Relaxed structures: In2AlN3

One point defect at a time was put into In2AlN3: In vacancy (site 2 of 2); In interstitial. The perfect cell has 24 atoms. Its lattice was held, and the atoms relaxed.

In2AlN3 (Cmc21), relaxed in PBEsol (VASP):
{"group": "Cmc2_1", "cell": {"a": 3.366, "b": 17.656, "c": 5.499}, "sites": [["Al", "4a", 0, 0.3889, 0.0028], ["In", "4a", 0, 0.0539, 0.0037], ["In", "4a", 0, 0.2772, 0.4987], ["N", "4a", 0, 0.065, 0.3998], ["N", "4a", 0, 0.2885, 0.8879], ["N", "4a", 0, 0.3894, 0.3471]]}

A neutral In vacancy (site 2 of 2) in In2AlN3 (Cmc21), 24-atom cell, spin-polarized, relaxed in PBEsol (VASP):
23
Lattice="-3.3661 0 5.4993 -3.3661 0 -5.4993 -1.6831 -8.8281 0" pbc="T T T"
N -3.365 -5.118 -3.41
N -5.05 -7.692 -3.298
Al -3.362 -6.874 -2.756
In -5.02 -3.946 -2.797
In -3.366 -0.959 -2.71
N -3.362 -7.049 -0.907
N -6.726 -6.913 -0.835
N -5.174 -3.635 -0.693
N -1.549 -3.635 -0.686
N -3.376 -1.137 -0.537
In -5.034 -7.852 0.039
In -1.695 -7.821 0.048
In -6.721 -4.926 -0.044
Al -5.047 -1.921 0.035
Al -1.697 -1.914 0.035
N -5.056 -1.949 1.916
N -1.684 -1.941 1.916
N -5.043 -7.697 2.196
N -3.365 -5.107 2.342
In -5.078 -3.951 2.709
Al -3.367 -6.918 2.775
In -3.374 -0.967 2.788
N -3.373 -1.121 4.96

A neutral In interstitial in In2AlN3 (Cmc21), 24-atom cell, relaxed in PBEsol (VASP):
25
Lattice="-3.3661 0 5.4993 -3.3661 0 -5.4993 -1.6831 -8.8281 0" pbc="T T T"
In -4.924 -7.948 -5.399
N -5.264 -7.449 -3.111
N -3.583 -5.175 -3.068
In -4.98 -3.416 -2.93
In -3.292 -0.846 -2.934
Al -3.372 -7.076 -2.788
Al -5.383 -5.79 -1.997
N -3.371 -6.999 -0.838
N -6.613 -6.695 -0.791
N -5.105 -4.059 -0.776
N -3.454 -1.347 -0.807
N -1.731 -3.789 -0.462
Al -1.743 -1.941 -0.162
In -5.096 -8.111 -0.078
Al -5.121 -2.166 -0.124
In -3.368 -5.01 0.13
In -6.815 -4.869 0.297
N -6.448 -8.493 1.541
N -1.749 -1.536 1.669
N -5.257 -2.372 1.757
N -3.223 -4.893 2.274
In -4.026 -7.148 2.577
In -3.629 -1.135 2.604
In -5.097 -4.107 2.928
N -3.39 -1.245 4.767
